Relaxed structures: HfTiGe2Si2

In HfTiGe2Si2, every Hf atom was replaced by Mo or Ta. Each began in the structure of HfTiGe2Si2, and the atoms and the lattice relaxed within its symmetry.

HfTiGe2Si2 (F222), relaxed in PBEsol (our DFT code):
{"group": "F222", "cell": {"a": 4.993, "b": 8.541, "c": 8.787}, "sites": [["Ge", "8i", 0.25, 0.0867, 0.25], ["Hf", "4d", 0.25, 0.25, 0.75], ["Si", "8f", 0, 0.1607, 0], ["Ti", "4b", 0, 0, 0.5]]}

MoTiGe2Si2 (F222), relaxed in PBEsol (our DFT code):
{"group": "F222", "cell": {"a": 4.776, "b": 8.397, "c": 8.587}, "sites": [["Ge", "8i", 0.25, 0.0879, 0.25], ["Mo", "4d", 0.25, 0.25, 0.75], ["Si", "8f", 0, 0.1552, 0], ["Ti", "4b", 0, 0, 0.5]]}

TaTiGe2Si2 (F222), held on the lattice of HfTiGe2Si2, relaxed in PBEsol (our DFT code):
{"group": "F222", "cell": {"a": 4.993, "b": 8.541, "c": 8.787}, "sites": [["Ge", "8i", 0.25, 0.0867, 0.25], ["Si", "8f", 0, 0.1564, 0], ["Ta", "4d", 0.25, 0.25, 0.75], ["Ti", "4b", 0, 0, 0.5]]}

TaTiGe2Si2 (F222), held on the lattice of HfTiGe2Si2, relaxed in PBE (GPAW):
{"group": "F222", "cell": {"a": 5.058, "b": 8.661, "c": 8.883}, "sites": [["Ge", "8i", 0.25, 0.0868, 0.25], ["Si", "8f", 0, 0.1561, 0], ["Ta", "4d", 0.25, 0.25, 0.75], ["Ti", "4b", 0, 0, 0.5]]}

TaTiGe2Si2 (F222), held on the lattice of HfTiGe2Si2, relaxed in r2SCAN (our DFT code):
{"group": "F222", "cell": {"a": 5.024, "b": 8.624, "c": 8.811}, "sites": [["Ge", "8i", 0.25, 0.0881, 0.25], ["Si", "8f", 0, 0.1535, 0], ["Ta", "4d", 0.25, 0.25, 0.75], ["Ti", "4b", 0, 0, 0.5]]}
